Relaxed structures: Hg3STe2

The amount of Se in Hg3STe2 was varied, by putting it in place of one S atom in cells of 54 and 24 atoms. In each cell the atoms and the lattice relaxed.

Hg3STe2 (C2), relaxed in HSE06:
{"group": "C2", "cell": {"a": 7.83, "b": 4.838, "c": 10.161, "beta": 94.09}, "sites": [["Hg", "2a", 0, 0.682, 0], ["Hg", "4c", 0.1256, 0.1469, 0.6594], ["S", "2b", 0, 0.4582, 0.5], ["Te", "4c", 0.2465, 0.283, 0.1657]]}

Se substituting for S in Hg3STe2 (C2), 11.1% Se, relaxed in HSE06:
54
Lattice="3.6015 7.2335 10.0433 3.6015 -7.2335 10.0433 8.2039 0 -10.4337" pbc="T T T"
Hg 7.098 0.701 -6.936
S 8.017 2.202 -5.343
Hg 8.973 0.699 -3.771
Te 9.907 -1.058 -2.022
Te 9.906 3.766 -2.022
Te 5.979 1.348 -1.876
Hg 11.797 -3.902 -0.387
Hg 11.794 5.726 -0.405
Hg 7.87 -1.482 -0.26
Hg 7.87 3.311 -0.26
Hg 3.942 0.913 -0.113
Te 9.76 -3.466 1.368
Te 9.761 1.348 1.356
Te 9.763 6.178 1.361
Te 5.834 -1.058 1.501
Te 5.834 3.766 1.501
Te 1.894 1.362 1.634
Hg 10.708 -1.714 3.111
Hg 10.702 3.098 3.106
Hg 6.778 5.523 3.241
Hg 6.767 -4.13 3.251
Hg 2.786 -1.699 3.324
Hg 6.768 0.699 3.251
Hg 2.838 3.131 3.366
S 11.633 -0.21 4.696
S 11.644 4.602 4.683
S 7.698 -2.632 4.84
S 7.724 2.202 4.822
S 7.709 7.024 4.827
Se 3.768 -0.096 4.957
S 3.768 4.63 4.957
Hg 12.564 -1.71 6.282
Hg 12.575 3.103 6.272
Hg 8.64 -4.135 6.417
Hg 8.643 0.701 6.415
Hg 8.634 5.519 6.412
Hg 4.699 3.131 6.548
Hg 4.751 -1.699 6.589
Te 13.512 1.357 8.027
Te 9.579 -1.056 8.161
Te 9.582 3.767 8.154
Te 5.659 -3.494 8.317
Te 5.643 1.362 8.279
Te 5.64 6.181 8.287
Hg 11.472 0.91 9.783
Hg 7.548 -1.508 9.928
Hg 7.544 3.331 9.91
Hg 3.594 0.913 10.026
Te 9.431 1.357 11.539
Te 5.479 3.74 11.64
Te 5.498 -1.052 11.67
Hg 6.442 0.701 13.414
S 7.37 2.204 15
Hg 8.298 0.701 16.585

Se substituting for S in Hg3STe2 (C2), 11.1% Se, relaxed in PBEsol:
54
Lattice="3.6659 6.7627 9.8191 3.6659 -6.7627 9.8191 7.6925 0 -9.9633" pbc="T T T"
Hg 6.45 0.781 -6.527
S 7.642 -2.235 -5.047
Hg 8.779 0.797 -3.519
Te 9.635 -1.132 -1.852
Te 9.635 3.376 -1.852
Te 5.847 1.113 -1.782
Hg 11.337 -3.819 -0.143
Hg 7.572 -1.557 -0.096
Hg 7.572 2.916 -0.096
Hg 11.354 5.173 -0.147
Hg 3.781 0.671 -0.024
Te 9.276 -3.385 1.612
Te 9.298 1.113 1.589
Te 9.289 5.626 1.605
Te 5.509 -1.132 1.659
Te 1.693 1.128 1.705
Te 5.51 3.376 1.66
Hg 6.343 -3.727 3.346
Hg 10.148 -1.479 3.284
Hg 6.365 0.797 3.327
Hg 10.13 3.024 3.285
Hg 6.358 5.29 3.337
Hg 2.476 -1.475 3.354
Hg 2.564 3.044 3.375
S 7.514 -6.739 4.842
S 11.259 -4.478 4.801
S 11.297 0.024 4.785
S 7.552 2.285 4.826
S 3.726 -4.482 4.886
S 7.502 -2.235 4.855
Se 3.726 0.118 4.886
Hg 8.681 -3.739 6.342
Hg 12.453 -1.472 6.29
Hg 8.694 0.781 6.335
Hg 12.468 3.036 6.281
Hg 8.663 5.284 6.343
Hg 4.976 -1.475 6.417
Hg 4.888 3.044 6.396
Te 9.522 -1.137 8.022
Te 13.303 1.124 7.97
Te 9.535 3.377 8.015
Te 5.746 -3.422 8.104
Te 5.759 1.128 8.066
Te 5.73 5.63 8.069
Hg 11.238 0.668 9.723
Hg 7.457 -1.59 9.774
Hg 3.671 0.671 9.795
Hg 7.473 2.944 9.77
Te 5.388 -1.132 11.521
Te 9.173 1.124 11.476
Te 5.372 3.341 11.486
Hg 6.246 0.777 13.2
S 7.392 -2.227 14.705
Hg 8.538 0.777 16.21

Se substituting for S in Hg3STe2 (C2), 11.1% Se, relaxed in r2SCAN:
54
Lattice="3.7101 7.0245 10.0295 3.7101 -7.0245 10.0295 8.0399 0 -10.2718" pbc="T T T"
Hg 6.91 0.707 -6.769
S 7.906 2.224 -5.208
Hg 8.941 0.712 -3.664
Te 9.872 -1.094 -1.939
Te 9.874 3.59 -1.938
Te 5.959 1.243 -1.839
Hg 11.738 -3.8 -0.239
Hg 7.833 -1.452 -0.162
Hg 7.833 3.208 -0.162
Hg 11.745 5.554 -0.248
Hg 3.92 0.875 -0.058
Te 9.697 -3.432 1.533
Te 9.708 1.243 1.516
Te 9.703 5.932 1.525
Te 5.794 -1.094 1.615
Te 5.792 3.59 1.615
Te 1.86 1.261 1.695
Hg 6.714 -3.978 3.348
Hg 10.635 -1.636 3.259
Hg 6.726 0.712 3.341
Hg 10.632 3.039 3.253
Hg 6.721 5.392 3.341
Hg 2.741 -1.633 3.381
Hg 2.795 3.076 3.411
S 11.644 -0.12 4.811
S 11.652 4.556 4.799
S 7.724 -2.468 4.907
S 7.761 2.224 4.885
S 7.732 6.905 4.895
Se 3.813 -0.02 4.974
S 3.813 4.58 4.974
Hg 12.656 -1.633 6.365
Hg 8.756 0.707 6.446
Hg 12.663 3.046 6.358
Hg 8.742 5.388 6.447
Hg 8.745 -3.985 6.453
Hg 4.831 3.076 6.538
Hg 4.886 -1.633 6.568
Te 13.588 1.252 8.095
Te 9.674 -1.093 8.181
Te 9.68 3.592 8.173
Te 5.772 -3.462 8.292
Te 5.767 1.261 8.253
Te 5.753 5.936 8.258
Hg 11.543 0.877 9.868
Hg 7.639 3.225 9.945
Hg 7.632 -1.471 9.955
Hg 3.707 0.875 10.007
Te 9.499 1.252 11.641
Te 5.583 -1.089 11.72
Te 5.565 3.563 11.686
Hg 6.516 0.707 13.451
S 7.524 2.225 15.004
Hg 8.531 0.707 16.557

Se substituting for S in Hg3STe2 (C2), 25% Se, relaxed in HSE06:
24
Lattice="7.8647 -4.8285 -0.2504 -7.8647 -4.8285 0.2504 0.3205 4.8285 -10.1711" pbc="T T T"
Hg -3.613 0.899 -10.025
Te 6.146 -1.052 -8.669
Te 2.199 1.326 -8.575
Te 2.207 -3.458 -8.535
Te -1.716 -1.069 -8.406
Hg 3.164 -1.698 -6.801
Hg -0.787 -4.125 -6.668
Hg -0.779 0.691 -6.662
Hg -4.755 -1.712 -6.591
S 4.093 -0.197 -5.211
S 0.134 -2.629 -5.07
S 0.187 2.199 -5.101
Se -3.772 -0.105 -4.96
Hg 5.021 -1.698 -3.62
Hg 1.1 -4.138 -3.509
Hg 1.108 0.704 -3.503
Hg -2.789 -1.712 -3.329
Te 5.978 -3.458 -1.886
Te 2.037 -5.897 -1.765
Te 2.039 -1.052 -1.753
Te -1.879 -3.502 -1.596
Hg 3.934 -3.93 -0.146
Hg 0 -6.315 0
Hg 0 -1.527 0

Se substituting for S in Hg3STe2 (C2), 25% Se, relaxed in PBEsol:
24
Lattice="7.5888 -4.5067 -0.0789 -7.5888 -4.5067 0.0789 0.0986 4.5067 -9.8713" pbc="T T T"
Hg -3.71 0.678 -9.801
Te 1.799 -3.381 -8.155
Te 5.626 -1.13 -8.202
Te 1.825 1.08 -8.205
Te -1.968 -1.144 -8.116
Hg 2.695 -1.476 -6.487
Hg -1.11 0.788 -6.455
Hg -1.133 -3.725 -6.429
Hg -4.996 -1.481 -6.432
Se 3.844 -4.396 -4.975
S -3.745 -4.485 -4.896
S -7.505 -2.231 -4.882
S 0.015 -2.231 -4.911
Hg 4.992 -1.476 -3.463
Hg 1.208 -3.719 -3.416
Hg -2.494 -1.481 -3.36
Hg 1.231 0.782 -3.442
Te 2.067 -5.651 -1.755
Te 5.888 -3.381 -1.796
Te -1.727 -3.426 -1.666
Te 2.062 -1.13 -1.749
Hg 3.809 -3.829 -0.07
Hg 0 -6.043 0
Hg 0 -1.592 0

Se substituting for S in Hg3STe2 (C2), 25% Se, relaxed in r2SCAN:
24
Lattice="7.8553 -4.6784 -0.1438 -7.8553 -4.6784 0.1438 0.1839 4.6784 -10.1205" pbc="T T T"
Hg -3.745 0.882 -10.023
Te 5.999 -1.091 -8.492
Te 2.056 1.211 -8.46
Te 2.058 -3.42 -8.415
Te -1.854 -1.107 -8.339
Hg 3.004 -1.613 -6.695
Hg -0.938 -3.97 -6.61
Hg -4.908 -1.645 -6.585
Hg -0.921 0.7 -6.617
S 4.02 -0.107 -5.132
S 0.12 2.215 -5.079
S 0.064 -2.464 -5.041
Se -3.836 -0.033 -4.988
Hg 5.035 -1.613 -3.569
Hg 1.105 -3.978 -3.504
Hg 1.122 0.708 -3.511
Hg -2.763 -1.645 -3.391
Te 2.037 -5.786 -1.781
Te 5.981 -3.42 -1.85
Te 2.04 -1.091 -1.773
Te -1.872 -3.468 -1.66
Hg 3.929 -3.796 -0.098
Hg 0 -6.119 0
Hg 0 -1.457 0
